Tetragonal CsRbPdHgI6 from first principles

This crystal was modelled from Cs2PdHgCl6 (I4/mmm) by replacing Cl by I, then replacing 50% of the Cs by Rb in an ordered pattern.

How was it computed?
Our DFT code relaxed the cell in PBE, with our DFT code's soft PAW datasets, plane waves to 420 eV, Gaussian smearing of 0.02 eV. That geometry also served for the hybrid HSE06 (VASP). A copy was also relaxed with the machine-learned potential PET-OMat-S.

Computing times, on virtual CPUs of a shared Intel Xeon (Granite Rapids) server
Method | k-points | One run
PBE (our DFT code) | 4×4×4 | 2.3 min on 1 CPU
r2SCAN+SOC (our DFT code) | 4×4×4 | 7.9 min on 4 CPUs
HSE06 (VASP) | 2×2×2 | not given
PET-OMat-S | n/a | under 1 s on 1 CPU
One run is the wall time to compute the 10-atom cell from scratch, at fixed geometry with those k-points, plus any analysis of its bands, orbitals and charges, which differs between methods.

A machine-learned potential finds that this structure, once disturbed, distorts and gains at least 10 meV per atom. The HSE06 k-mesh misses a band edge, which was reached by a step of 0.41 eV along the PBE bands. Spin-orbit coupling is left out of the properties listed below, though the crystal holds Hg and I. The formation energy's elemental references include the I2 molecule.

Where are the atoms?
The crystal is tetragonal (I-4m2). Its primitive cell in POSCAR format:
CsRbPdHgI6
1.0
-4.3119 4.3119 5.9396
4.3119 -4.3119 5.9396
4.3119 4.3119 -5.9396
I Pd Rb Cs Hg
6 1 1 1 1
Direct
0.7269 0.7269 0
0.2731 0.2731 0
0.2189 0.2189 0.4377
0.7811 0.7811 0.5623
0.2189 0.7811 0
0.7811 0.2189 0
0 0 0
0.75 0.25 0.5
0.25 0.75 0.5
0.5 0.5 0

What does the calculation predict?
Band gap (eV): PBE gives 0.92, HSE06 gives 1.64
Formation energy (eV/atom): PBE gives −0.891, PET-OMat-S gives −0.891
Volume per atom (Å³): PBE gives 44.17, PET-OMat-S gives 44.08
Harmonic-mean electron mass (m_e): PBE gives 0.438

In PBE the gap is indirect; the valence edge is mainly I p. In VASP, PBE gives a harmonic-mean electron mass of 0.402 m_e.

What is known of its stability?
At 0 K, PBE finds a vibration that is very soft or unstable.